Relaxed structures: Al4C3

One point defect at a time was put into strained Al4C3: C vacancy (6-fold site); Al-on-C antisite (6-fold site); C-on-Al antisite (4-fold site). The perfect cell has 28 atoms. Its lattice was held, and the atoms relaxed.

A neutral C vacancy (6-fold site) in Al4C3 (R-3m), under -1.5% of biaxial strain in the (0001) plane, 28-atom cell, spin-polarized, relaxed in PBEsol (GPAW):
{"group": "R-3m", "cell": {"a": 6.577, "c": 25.139}, "sites": [["Al", "6c", 0, 0, 0.2067], ["Al", "6c", 0, 0, 0.3709], ["Al", "18h", 0.0007, 0.5003, 0.3703], ["Al", "18h", 0.0031, 0.5015, 0.7942], ["C", "6c", 0, 0, 0.2831], ["C", "9d", 0, 0.5, 0.5], ["C", "18h", 0.0005, 0.5003, 0.7172]]}

A neutral Al-on-C antisite (6-fold site) in Al4C3 (R-3m), under -1.5% of biaxial strain in the (0001) plane, 28-atom cell, relaxed in PBEsol (GPAW):
{"group": "R-3m", "cell": {"a": 6.577, "c": 25.139}, "sites": [["Al", "3b", 0, 0, 0.5], ["Al", "6c", 0, 0, 0.2081], ["Al", "6c", 0, 0, 0.382], ["Al", "18h", 0.0073, 0.5037, 0.3672], ["Al", "18h", 0.0385, 0.5193, 0.7905], ["C", "6c", 0, 0, 0.2828], ["C", "9d", 0, 0.5, 0.5], ["C", "18h", 0.0061, 0.503, 0.7153]]}

A neutral C-on-Al antisite (4-fold site) in Al4C3 (R-3m), under -1.5% of biaxial strain in the (0001) plane, 28-atom cell, spin-polarized, relaxed in PBEsol (GPAW):
{"group": "R3m", "cell": {"a": 6.577, "c": 25.139}, "sites": [["Al", "3a", 0, 0, 0.3906], ["Al", "3a", 0, 0, 0.628], ["Al", "3a", 0, 0, 0.7898], ["Al", "9b", 0.0013, 0.5006, 0.6307], ["Al", "9b", 0.0015, 0.5007, 0.3695], ["Al", "9b", 0.0278, 0.5139, 0.7966], ["Al", "9b", 0.1695, 0.339, 0.5365], ["C", "3a", 0, 0, 0.2184], ["C", "3a", 0, 0, 0.2706], ["C", "3a", 0, 0, 0.4956], ["C", "3a", 0, 0, 0.7134], ["C", "9b", 0.0005, 0.5002, 0.7165], ["C", "9b", 0.0145, 0.5072, 0.4963], ["C", "9b", 0.1671, 0.3341, 0.6144]]}
